Ta2Ru3IrAl2 (P4mm)

The starting structure is that of RuAl (Pm-3m), with 1/4 of the Ru replaced by Ir and 1/2 of the Al replaced by Ta in one ordered arrangement.

How was it computed?
Structure relaxed by r2SCAN in our DFT code. Also run on that structure: the hybrid HSE06 (our DFT code). Relaxed separately: PBEsol (our DFT code) and the machine-learned potential PET-OMAD-S.

Computing times, on virtual CPUs of a shared AMD EPYC server
Method | k-points | One run
r2SCAN (our DFT code) | 13×13×3 | 70 s on 1 CPU
r2SCAN (VASP) | 13×13×3 | not given
PBEsol (our DFT code) | 13×13×3 | 48 s on 1 CPU
r2SCAN+SOC (our DFT code) | 13×13×3 | 2.9 min on 1 CPU
mBEEF (VASP) | 13×13×3 | not given
HSE06 (our DFT code) | 12×12×3 | 75 s on 8 CPUs
HISS (our DFT code) | 12×12×3 | 67 s on 8 CPUs
PET-OMAD-S | n/a | under 1 s on 1 CPU
One run is the wall time to compute the 8-atom cell from scratch, at fixed geometry with those k-points, plus any analysis of its bands, orbitals and charges, which differs between methods.

HSE06 tends to make a metal's bands too wide and its moments too large, so a GGA is often nearer to measurement. The density of states is a broadened average over interpolated bands, and can be 20% or more from the value at the Fermi level itself.

Where are the atoms?
The crystal is tetragonal (P4mm). Its primitive cell in POSCAR format:
Ta2Ru3IrAl2
1.0
3.0707 0 0
0 -3.0707 0
0 0 -12.3592
Al Ru Ta Ir
2 3 2 1
Direct
0 0 0.002
0 0 0.4954
0.5 0.5 0.8838
0.5 0.5 0.3758
0.5 0.5 0.1244
0 0 0.7556
0 0 0.2488
0.5 0.5 0.6141

What is known of its stability?
At 0 K, PBEsol finds no imaginary vibration at the zone centre.

What does the calculation predict?
Formation energy (eV/atom): r2SCAN gives −0.726, PBEsol gives −0.638, PET-OMAD-S gives −0.653
Volume per atom (Å³): r2SCAN gives 14.57, PBEsol gives 14.40, PET-OMAD-S gives 14.44
Bulk modulus (GPa): PBEsol gives 249, PET-OMAD-S gives 233
Density of states at E_F (states/eV per atom): r2SCAN gives 0.47, HSE06 gives 0.34, PBEsol gives 0.50
Shear modulus (GPa): PBEsol gives 86, PET-OMAD-S gives 94
Debye temperature from elasticity (K): PBEsol gives 352, PET-OMAD-S gives 367
Highest phonon at Γ (cm⁻¹): PBEsol gives 358, PET-OMAD-S gives 362

It has no band gap in r2SCAN, and the states at the Fermi level are mainly Ta d, Ru d and Ir d. It has none in HSE06 or HISS either.